Computed properties of Fe2Ni5 (R-3m)

The starting structure is that of Ni (Fm-3m), with 2/7 of the Ni replaced by Fe in one ordered arrangement.

The DFT code relaxed the cell in PBEsol, with the DFT code's soft PAW datasets, plane waves to 420 eV, Gaussian smearing of 0.1 eV. That geometry also served for r2SCAN. A copy was also relaxed with the machine-learned potential MACE-MPA-0.

Computing times, on virtual CPUs of a shared Intel Xeon (Granite Rapids) server
Method | k-points | One run
PBEsol | 18×18×18 | 2.9 min on 16 CPUs
r2SCAN | 18×18×18 | 2.7 min on 16 CPUs
MACE-MPA-0 | n/a | under 1 s on 1 CPU
One run is the wall time to compute the 7-atom cell from scratch, at fixed geometry with those k-points, plus any analysis of its bands, orbitals and charges, which differs between methods.

The density of states is a broadened average over interpolated bands, and can be 20% or more from the value at the Fermi level itself. Bulk Fe2Ni5 was computed with parallel spins. At its relaxed geometry under PBEsol, the lower of two antiparallel starts ends within 15 meV per magnetic atom, so the true order is left open. The k-mesh alone can make changes of about 3% in the density of states, so its trend here is hardly resolved.

The crystal is trigonal, R-3m (No. 166, hexagonal axes), with a = 2.458 Å, c = 42.531 Å. Its sites are Fe 6c (0, 0, 0.3584); Ni 6c (0, 0, 0.2135), 6c (0, 0, 0.0723), 3b (0, 0, 1/2).

At 0 K, MACE-MPA-0 finds no imaginary vibration at the zone centre. In PBEsol it is unstable against its elements.

Property | PBEsol | MACE-MPA-0 | r2SCAN
Formation energy (eV/atom) | 0.021 | 0.028 | n/a
Spin moment per atom (μB) | 1.13 | n/a | 1.29
Volume per atom (Å³) | 10.60 | 11.32 | n/a
Bulk modulus (GPa) | n/a | 189 | n/a
Density of states at E_F (states/eV per atom) | 1.38 | n/a | 0.96

It has no band gap in PBEsol, and the states at the Fermi level are mainly Ni d and Fe d.